Crystal record: Ho3CdNiS7 (P63)

The starting structure is that of La3CdAlS7 (P63), with La replaced by Ho, and Al replaced by Ni.

VASP relaxed the atoms and the lattice in PBE, with PBE PAW potentials (S, Ni_pv, Cd, Ho_3), a 520 eV cutoff, Gaussian smearing of 0.05 eV and 3×3×4 k-points along the computed cell's own vectors. The spins are collinear and spin–orbit coupling is left out, so no moment has an orbital part. An atom's moment is the part within a sphere round it, so the atoms' moments needn't add up to the cell's. In a test, such moments on V to Ni lay typically 0.2 to 0.4 μB from measured ordered moments. In a test, a search of spin orders like the one below ended with antiparallel spins for three in four known antiferromagnets, and with parallel ones for seven in eight ferromagnets.

Computing times, on virtual CPUs of a shared Intel Xeon server
Method | k-points | Work | Runs | Total CPU time
PBE (VASP) | 3×3×4 | 1 cell of 24 atoms, relaxed | 18 | 10 h
A total includes any relaxation, mostly from another method's geometry, and further runs for band edges, spin states, other properties or references, whose cells and meshes can differ.

The 4f electrons of Ho are frozen in the core, as in Ho³⁺, so no computed moment includes theirs. By Hund's rules the free ion has 10 μB, from spin and orbit together, and a crystal's field can lower that. The PBE formation energy is against the pure elements, each relaxed by the same method. It includes the fitted corrections of Wang et al. (2021) that the Materials Project uses: −0.503 eV for each S. In a test on known compounds, such values lay typically 0.05 eV per atom from measured enthalpies, and over 0.18 in one case of ten. It doesn't show whether the crystal is stable against other compounds.

The crystal is hexagonal (P63). Its 24-atom cell in extended XYZ format, in Å:
24
Lattice="9.6917 0 0 -4.8458 8.3932 0 0 0 6.1269" pbc="T T T"
S 1.992 0.96 1.22
S 7.864 1.245 1.22
S 4.681 6.188 1.22
S 2.853 7.433 4.284
S -3.018 7.148 4.284
S 0.165 2.206 4.284
S 2.983 3.589 3.158
S 5.092 0.789 3.158
S 6.463 4.015 3.158
S 1.863 4.804 0.094
S -0.246 7.605 0.094
S -1.617 4.378 0.094
S 4.846 2.798 0.004
S 0 5.595 3.067
Ni 4.846 2.798 2.241
Ni 0 5.595 5.305
Cd 0 0 5.941
Cd 0 0 2.878
Ho 2.968 1.309 4.775
Ho 7.074 1.916 4.775
Ho 4.495 5.168 4.775
Ho 1.877 7.085 1.712
Ho -2.228 6.477 1.712
Ho 0.351 3.225 1.712

Spin moments in μB, without the 4f electrons of Ho, in the same order of atoms:
PBE: −0.01 −0.01 −0.01 0.01 0.01 0.01 0.17 0.17 0.17 −0.17 −0.17 −0.17 0.08 −0.08 1.30 −1.30 0.00 0.00 0.01 0.01 0.01 −0.01 −0.01 −0.01

Net spin moment of the 24-atom cell, without the 4f electrons of Ho: PBE gives 0.00 μB
Formation energy: PBE gives −1.579 eV/atom
Volume: PBE gives 20.77 Å³ per atom

In PBE the state given has antiparallel spins that cancel, and no gap or one of under 0.1 eV. Its spins started with sizes of 1 μB on Ni. The crystal was first relaxed from a start with parallel spins, and one other pattern of signs was then tried at that geometry. That lay 50 meV per atom of Ni below the first state, so it was relaxed in its turn and is the one given. The first had parallel spins, with a net moment of 5.16 μB for this cell. An order that wasn't tried may lie lower. The relaxation kept the symmetry of the atoms and their starting spins. Any distortions of under 0.02 Å were then averaged out.